LiNbO2S (Cc)

The starting structure is that of LiNbO3 (R3c), with 1/3 of the O replaced by S in one ordered arrangement.

Method
Structure relaxed by PBEsol in the program VASP. Also run on that structure: the hybrid HSE06@PBE (GPAW). Relaxed separately: the machine-learned potential SevenNet-0.

Computing times, on virtual CPUs of a shared server
Method | k-points | One run
PBEsol (VASP) | 6×6×5 | not given
r2SCAN (VASP) | 6×6×5 | not given
HSE06@PBE (GPAW) | 3×3×3 | 2.9 min on 2 CPUs
SevenNet-0 | n/a | under 1 s on 1 CPU
One run is the wall time to compute the 10-atom cell from scratch, at fixed geometry with those k-points, plus any analysis of its bands, orbitals and charges, which differs between methods.

A machine-learned potential finds that this structure, once disturbed, distorts and gains at least 8 meV per atom. The HSE06@PBE k-mesh misses a band edge, which was reached by a step of 0.08 eV along the PBEsol bands. The formation energy's elemental references include the S8 molecule.

Structure
The crystal is monoclinic (Cc). Its primitive cell in extended XYZ format, in Å:
10
Lattice="2.6564 -4.8594 -0.0011 5.5381 -0.0005 -0.0011 -3.1666 1.878 4.9083" pbc="T T T"
Li 3.888 -0.287 1.262
Li 0.533 -2.335 3.716
O 2.879 0.601 3.733
O 0.029 -0.399 3.792
O 2.437 -3.754 1.278
O 1.947 -0.773 1.338
S 2.998 -2.349 3.941
S 5.082 -2.443 1.487
Nb -1.565 -0.368 4.861
Nb 1.156 0.611 2.407

Stability
At 0 K, SevenNet-0 finds it unstable against strain.

Properties
Property | Method and value
Band gap (eV) | PBEsol gives 0.71, HSE06@PBE gives 1.86
Formation energy (eV/atom) | PBEsol gives −2.004, SevenNet-0 gives −1.939
Volume per atom (Å³) | PBEsol gives 13.21, SevenNet-0 gives 14.01
Harmonic-mean electron mass (m_e) | PBEsol gives 0.599

In PBEsol the gap is indirect; the valence edge is mainly S p; the conduction edge is mainly Nb d.